Relaxed structures: MoVSn2Se8

Hydrostatic pressure was applied to MoVSn2Se8. The atoms and the lattice relaxed at each pressure.

MoVSn2Se8 (P2/m), unstable to distortion according to a learned potential, relaxed in LDA (SIESTA):
{"group": "P2/m", "cell": {"a": 6.787, "b": 3.519, "c": 11.208, "beta": 92.81}, "sites": [["Mo", "1e", 0.5, 0.5, 0], ["Se", "2m", 0.3499, 0, 0.1342], ["Se", "2m", 0.357, 0, 0.6289], ["Se", "2n", 0.2025, 0.5, 0.8601], ["Se", "2n", 0.207, 0.5, 0.3634], ["Sn", "1a", 0, 0, 0], ["Sn", "1c", 0, 0, 0.5], ["V", "1h", 0.5, 0.5, 0.5]]}

MoVSn2Se8 (P2/m), at 2 GPa, relaxed in rev-vdW-DF2 (VASP):
{"group": "P2/m", "cell": {"a": 6.791, "b": 3.525, "c": 11.172, "beta": 93.06}, "sites": [["Mo", "1e", 0.5, 0.5, 0], ["Se", "2m", 0.3505, 0, 0.1352], ["Se", "2m", 0.3575, 0, 0.63], ["Se", "2n", 0.2008, 0.5, 0.8587], ["Se", "2n", 0.2046, 0.5, 0.362], ["Sn", "1a", 0, 0, 0], ["Sn", "1c", 0, 0, 0.5], ["V", "1h", 0.5, 0.5, 0.5]]}

MoVSn2Se8 (P2/m), at 2 GPa, relaxed in LDA (SIESTA):
{"group": "P2/m", "cell": {"a": 6.743, "b": 3.487, "c": 10.987, "beta": 93.19}, "sites": [["Mo", "1e", 0.5, 0.5, 0], ["Se", "2m", 0.3502, 0, 0.1367], ["Se", "2m", 0.3573, 0, 0.6311], ["Se", "2n", 0.2005, 0.5, 0.8568], ["Se", "2n", 0.2052, 0.5, 0.3604], ["Sn", "1a", 0, 0, 0], ["Sn", "1c", 0, 0, 0.5], ["V", "1h", 0.5, 0.5, 0.5]]}

MoVSn2Se8 (P2/m), at 4 GPa, relaxed in rev-vdW-DF2 (VASP):
{"group": "P2/m", "cell": {"a": 6.749, "b": 3.493, "c": 10.973, "beta": 93.31}, "sites": [["Mo", "1e", 0.5, 0.5, 0], ["Se", "2m", 0.3505, 0, 0.1375], ["Se", "2m", 0.3574, 0, 0.632], ["Se", "2n", 0.1994, 0.5, 0.8557], ["Se", "2n", 0.2035, 0.5, 0.3595], ["Sn", "1a", 0, 0, 0], ["Sn", "1c", 0, 0, 0.5], ["V", "1h", 0.5, 0.5, 0.5]]}

MoVSn2Se8 (P2/m), at 4 GPa, relaxed in LDA (SIESTA):
{"group": "P2/m", "cell": {"a": 6.705, "b": 3.458, "c": 10.833, "beta": 93.41}, "sites": [["Mo", "1e", 0.5, 0.5, 0], ["Se", "2m", 0.35, 0, 0.1385], ["Se", "2m", 0.3571, 0, 0.6327], ["Se", "2n", 0.1992, 0.5, 0.8543], ["Se", "2n", 0.2042, 0.5, 0.3583], ["Sn", "1a", 0, 0, 0], ["Sn", "1c", 0, 0, 0.5], ["V", "1h", 0.5, 0.5, 0.5]]}

MoVSn2Se8 (P2/m), at 6 GPa, relaxed in rev-vdW-DF2 (VASP):
{"group": "P2/m", "cell": {"a": 6.712, "b": 3.463, "c": 10.826, "beta": 93.51}, "sites": [["Mo", "1e", 0.5, 0.5, 0], ["Se", "2m", 0.3503, 0, 0.1392], ["Se", "2m", 0.3573, 0, 0.6335], ["Se", "2n", 0.1983, 0.5, 0.8535], ["Se", "2n", 0.2027, 0.5, 0.3575], ["Sn", "1a", 0, 0, 0], ["Sn", "1c", 0, 0, 0.5], ["V", "1h", 0.5, 0.5, 0.5]]}

MoVSn2Se8 (P2/m), at 6 GPa, relaxed in LDA (SIESTA):
{"group": "P2/m", "cell": {"a": 6.671, "b": 3.431, "c": 10.717, "beta": 93.58}, "sites": [["Mo", "1e", 0.5, 0.5, 0], ["Se", "2m", 0.3498, 0, 0.1398], ["Se", "2m", 0.3569, 0, 0.6339], ["Se", "2n", 0.1982, 0.5, 0.8523], ["Se", "2n", 0.2034, 0.5, 0.3566], ["Sn", "1a", 0, 0, 0], ["Sn", "1c", 0, 0, 0.5], ["V", "1h", 0.5, 0.5, 0.5]]}
